Relaxed structures: Cd5B3O9Cl

One point defect at a time was put into Cd5B3O9Cl: B vacancy (site 2 of 2); O vacancy (site 2 of 5); O vacancy (site 3 of 5). The perfect cell has 36 atoms. Its lattice was held, and the atoms relaxed.

Cd5B3O9Cl (Cm), relaxed in HSE06:
{"group": "Cm", "cell": {"a": 8.191, "b": 16.128, "c": 3.507, "beta": 99.39}, "sites": [["B", "2a", 0.3319, 0, 0.6605], ["B", "4b", 0.3804, 0.3007, 0.0213], ["Cd", "2a", 0.0014, 0, 0.0086], ["Cd", "4b", 0.073, 0.3717, 0.2504], ["Cd", "4b", 0.2, 0.1755, 0.6067], ["Cl", "2a", 0.2624, 0.5, 0.3996], ["O", "2a", 0.1611, 0, 0.5738], ["O", "4b", 0.0195, 0.1491, 0.0447], ["O", "4b", 0.2284, 0.3208, 0.811], ["O", "4b", 0.3879, 0.2264, 0.2166], ["O", "4b", 0.41, 0.0755, 0.7001]]}

A neutral B vacancy (site 2 of 2) in Cd5B3O9Cl (Cm), 36-atom cell, spin-polarized, relaxed in HSE06:
35
Lattice="-1.1344 0 6.9214 8.1909 0 -0.0121 4.0955 8.0641 -0.0061" pbc="T T T"
B 7.114 3.253 0.036
Cd 4.067 7.883 0.019
O 8.16 2.377 0.119
B 2.998 4.82 0.095
O 4.155 5.581 0.2
O 2.93 3.535 0.594
O 7.091 4.463 0.705
Cd 4.574 2.097 0.842
Cd 8.559 6.062 0.871
Cl 10.126 8.037 1.423
O 1.19 0.114 1.857
Cd 1.285 2.494 1.899
Cd 5.373 5.205 2.117
B 6.593 8.061 2.264
O 3.163 1.192 2.454
O 7.152 6.825 2.471
O 5.528 2.971 2.837
O 9.54 5.007 3.166
O 7.759 2.166 3.392
B 6.734 3.083 3.521
Cd 3.722 7.943 3.516
O 1.78 3.88 3.68
O 4.192 5.896 3.702
Cd 4.118 2.031 4.307
O 6.899 4.104 4.424
Cd 7.927 6.066 4.491
Cl 9.625 7.999 4.809
Cd 8.679 2.802 5.502
O 0.448 0.396 5.6
Cd 4.786 5.242 5.577
O 2.561 1.336 5.726
B 1.8 0.192 5.755
O 6.396 6.987 5.93
O 4.835 2.98 6.225
O 8.923 5.28 6.387

A neutral B vacancy (site 2 of 2) in Cd5B3O9Cl (Cm), 36-atom cell, spin-polarized, relaxed in PBEsol:
35
Lattice="-1.1069 0 6.8728 8.1761 0 0.0182 4.088 7.9959 0.0091" pbc="T T T"
O 8.152 2.308 0.134
B 7.116 3.221 0.102
B 3.005 4.782 0.103
O 4.166 5.559 0.15
O 2.945 3.529 0.686
Cd 8.519 6.032 0.824
Cd 4.577 2.078 0.891
O 7.143 4.369 0.874
Cl 10.09 7.938 1.442
O 1.168 0.087 1.825
Cd 1.287 2.52 1.915
Cd 5.349 5.197 2.074
B 6.567 7.981 2.27
O 3.138 1.182 2.464
O 7.134 6.734 2.473
O 5.463 2.973 2.85
O 9.864 4.872 3.346
O 7.723 2.188 3.371
B 6.689 3.103 3.508
Cd 3.666 7.917 3.47
O 4.047 5.836 3.618
O 1.921 3.651 3.863
Cd 3.993 2.142 4.3
O 6.851 4.146 4.403
Cd 8.08 5.983 4.403
Cl 5.482 0.033 4.799
O 0.474 0.398 5.492
Cd 8.677 2.779 5.505
Cd 4.817 5.192 5.459
B 1.822 0.161 5.709
O 2.607 1.291 5.791
O 6.384 6.86 5.845
O 4.852 3.02 6.224
O 8.927 5.203 6.352
Cd 2.94 7.844 6.861

A neutral B vacancy (site 2 of 2) in Cd5B3O9Cl (Cm), 36-atom cell, spin-polarized, relaxed in r2SCAN:
35
Lattice="-1.1175 0 6.8946 8.2029 0 0.0099 4.1015 8.0256 0.005" pbc="T T T"
Cd 4.063 7.872 0.005
O 8.169 2.33 0.126
B 7.127 3.222 0.06
B 3.017 4.794 0.11
O 4.165 5.576 0.175
O 2.961 3.546 0.695
O 7.128 4.418 0.755
Cd 4.588 2.076 0.874
Cd 8.585 6.016 0.878
Cl 10.135 7.97 1.453
O 1.195 0.092 1.835
Cd 1.295 2.5 1.898
Cd 5.376 5.195 2.098
B 6.602 8.009 2.273
O 3.162 1.179 2.468
O 7.165 6.77 2.48
O 5.532 2.962 2.837
O 9.642 4.933 3.21
O 7.774 2.176 3.384
B 6.739 3.086 3.521
Cd 3.715 7.911 3.495
O 4.142 5.845 3.676
O 1.857 3.797 3.756
Cd 4.063 2.116 4.297
O 6.892 4.111 4.428
Cd 7.998 6.039 4.472
Cl 9.617 8.022 4.816
O 0.468 0.386 5.541
Cd 8.71 2.801 5.506
Cd 4.836 5.232 5.546
B 1.818 0.195 5.738
O 2.567 1.353 5.751
O 6.432 6.952 5.921
O 4.856 2.974 6.225
O 8.961 5.198 6.359

A neutral O vacancy (site 2 of 5) in Cd5B3O9Cl (Cm), 36-atom cell, relaxed in HSE06:
35
Lattice="-1.1344 0 6.9214 8.1909 0 -0.0121 4.0955 8.0641 -0.0061" pbc="T T T"
Cd 8.167 0.007 0.011
B 7.146 3.228 0.018
B 3.078 4.873 0.1
O 8.268 2.408 0.153
O 4.195 5.676 0.178
O 7.109 4.479 0.598
O 3.023 3.643 0.731
Cd 4.494 2.031 0.836
Cd 8.639 6.028 0.868
Cl 6.003 0.037 1.388
O 5.066 7.887 2.019
Cd 1.248 2.874 2.102
Cd 5.318 5.335 2.085
B 6.414 7.999 2.293
O 2.906 1.173 2.403
O 7.085 6.798 2.451
O 5.572 3.015 2.802
O 9.662 5.153 2.786
Cd 7.794 0.893 3.459
B 6.707 3.102 3.489
B 2.556 4.74 3.552
O 3.748 5.398 3.663
O 2.369 3.532 4.213
Cd 8.14 6.026 4.322
Cd 3.929 2.021 4.356
O 7.109 4.019 4.355
Cl 5.524 0.03 4.725
O 4.469 7.935 5.373
Cd 0.661 2.929 5.619
Cd 4.767 5.331 5.605
B 5.811 8.032 5.688
O 6.504 6.844 5.804
O 2.273 1.207 5.873
O 4.877 2.861 6.254
O 9.018 5.232 6.296

A neutral O vacancy (site 2 of 5) in Cd5B3O9Cl (Cm), 36-atom cell, relaxed in PBEsol:
35
Lattice="-1.1069 0 6.8728 8.1761 0 0.0182 4.088 7.9959 0.0091" pbc="T T T"
O 8.27 2.326 0.129
B 7.161 3.189 0.105
B 3.072 4.83 0.067
O 4.214 5.62 0.115
O 3.003 3.607 0.719
Cd 4.482 2.023 0.862
O 7.181 4.337 0.875
Cd 8.632 5.995 0.916
Cl 6.013 0.06 1.395
Cd 5.349 5.302 2.025
O 5.061 7.805 1.992
Cd 1.206 2.887 2.059
B 6.404 7.959 2.306
O 2.873 1.222 2.424
O 7.109 6.77 2.485
O 5.506 2.936 2.831
O 9.637 5.067 2.816
Cd 7.817 0.95 3.435
B 6.647 3.104 3.499
B 2.581 4.711 3.551
O 3.772 5.391 3.562
O 2.432 3.574 4.342
Cd 8.142 5.983 4.336
Cd 3.925 1.99 4.361
O 7.022 4.027 4.379
Cl 5.55 0.045 4.689
O 4.49 7.869 5.279
Cd 4.8 5.196 5.487
Cd 0.675 2.872 5.551
B 5.818 7.929 5.671
O 6.472 6.71 5.837
O 2.324 1.161 5.866
O 4.902 2.942 6.245
O 9 5.214 6.282
Cd 11.141 7.96 6.877

A neutral O vacancy (site 2 of 5) in Cd5B3O9Cl (Cm), 36-atom cell, relaxed in r2SCAN:
35
Lattice="-1.1175 0 6.8946 8.2029 0 0.0099 4.1015 8.0256 0.005" pbc="T T T"
O 8.285 2.362 0.144
B 7.167 3.201 0.069
B 3.086 4.848 0.082
O 4.216 5.643 0.128
O 3.029 3.631 0.74
O 7.154 4.402 0.748
Cd 4.502 2.021 0.86
Cd 8.658 6.007 0.902
Cl 6.039 0.043 1.405
Cd 5.346 5.316 2.05
O 5.086 7.844 2.005
Cd 1.242 2.881 2.079
B 6.43 7.973 2.305
O 2.902 1.196 2.418
O 7.119 6.782 2.476
O 5.539 2.961 2.826
O 9.669 5.112 2.806
Cd 7.834 0.937 3.452
B 6.665 3.116 3.516
B 2.572 4.733 3.55
O 3.762 5.404 3.604
O 2.403 3.558 4.276
Cd 8.165 6.001 4.338
Cd 3.933 2.001 4.362
O 7.026 4.05 4.384
Cl 5.562 0.033 4.718
O 4.514 7.889 5.315
Cd 4.821 5.246 5.535
Cd 0.67 2.895 5.584
B 5.843 7.974 5.684
O 6.524 6.776 5.834
O 2.311 1.184 5.878
O 4.907 2.895 6.249
O 9.038 5.205 6.291
Cd 2.977 8.001 6.891

A neutral O vacancy (site 3 of 5) in Cd5B3O9Cl (Cm), 36-atom cell, relaxed in HSE06:
35
Lattice="-1.1344 0 6.9214 8.1909 0 -0.0121 4.0955 8.0641 -0.0061" pbc="T T T"
B 7.192 3.25 0.011
Cd 8.143 0.099 0.061
O 8.333 2.462 0.103
O 4.151 5.686 0.218
Cd 9.092 5.669 0.173
B 3.068 4.877 0.259
O 7.179 4.525 0.555
O 3.043 3.605 0.712
Cd 4.555 1.986 0.903
Cl 10.029 7.954 1.431
O 0.923 0.393 2.006
Cd 1.232 2.817 2.109
Cd 5.409 5.155 2.055
B 2.249 0.131 2.32
O 6.763 6.911 2.41
O 3.022 1.254 2.513
O 5.543 2.926 2.827
O 9.624 5.024 2.843
Cd 3.529 8.034 3.528
B 6.652 3.21 3.599
B 2.562 4.835 3.621
O 3.67 5.677 3.585
O 7.749 2.371 3.7
Cd 8.03 6.067 3.956
O 6.631 4.408 4.276
Cd 3.997 2.069 4.391
O 2.584 3.746 4.456
Cl 9.527 7.98 4.871
O 4.512 7.859 5.524
Cd 0.785 2.881 5.575
Cd 4.81 5.322 5.554
O 6.611 6.851 5.709
B 5.882 8.008 5.723
O 2.312 1.198 5.89
O 4.908 2.82 6.324

A neutral O vacancy (site 3 of 5) in Cd5B3O9Cl (Cm), 36-atom cell, relaxed in PBEsol:
35
Lattice="-1.1069 0 6.8728 8.1761 0 0.0182 4.088 7.9959 0.0091" pbc="T T T"
Cd 8.105 0.042 0.046
O 8.313 2.373 0.067
B 7.213 3.226 0.092
B 3.046 4.853 0.216
Cd 9.074 5.644 0.183
O 4.147 5.658 0.204
O 2.982 3.56 0.609
O 7.282 4.407 0.815
Cd 4.551 2.016 0.935
Cl 9.995 7.905 1.445
O 0.951 0.328 1.926
Cd 1.203 2.808 2.02
Cd 5.458 5.172 2.047
B 2.266 0.139 2.343
O 2.984 1.314 2.527
O 6.813 6.87 2.553
O 5.493 2.92 2.833
O 9.654 4.958 2.828
Cd 3.519 7.964 3.452
O 7.741 2.331 3.609
B 6.642 3.179 3.573
B 2.591 4.798 3.613
O 3.705 5.652 3.552
Cd 8.081 5.936 4.044
O 6.637 4.347 4.31
Cd 4.009 2.059 4.388
O 2.614 3.772 4.536
Cl 9.506 7.909 4.852
O 0.432 0.11 5.41
Cd 0.808 2.679 5.475
Cd 4.769 5.149 5.505
B 5.871 7.962 5.738
O 6.388 6.697 5.848
O 2.497 1.138 5.897
O 4.92 2.936 6.309

A neutral O vacancy (site 3 of 5) in Cd5B3O9Cl (Cm), 36-atom cell, relaxed in r2SCAN:
35
Lattice="-1.1175 0 6.8946 8.2029 0 0.0099 4.1015 8.0256 0.005" pbc="T T T"
Cd 8.14 0.05 0.06
O 8.335 2.404 0.082
B 7.224 3.238 0.07
B 3.062 4.876 0.229
O 4.168 5.67 0.2
Cd 9.102 5.66 0.233
O 3.01 3.589 0.638
O 7.263 4.447 0.742
Cd 4.562 2.019 0.918
Cl 10.028 7.942 1.459
O 0.953 0.342 1.956
Cd 1.218 2.812 2.057
Cd 5.459 5.173 2.061
B 2.276 0.136 2.327
O 3.005 1.297 2.516
O 6.837 6.894 2.484
O 5.53 2.912 2.83
O 9.659 4.996 2.847
Cd 3.535 7.994 3.483
O 7.761 2.343 3.644
B 6.66 3.184 3.583
B 2.579 4.819 3.616
O 3.696 5.661 3.559
Cd 8.069 5.994 4.044
O 6.645 4.363 4.293
Cd 4.015 2.068 4.387
O 2.602 3.766 4.502
Cl 9.538 7.947 4.879
Cd 0.8 2.735 5.52
Cd 4.799 5.208 5.532
O 4.535 8.017 5.463
B 5.9 7.978 5.73
O 6.501 6.75 5.783
O 2.445 1.158 5.892
O 4.935 2.915 6.311
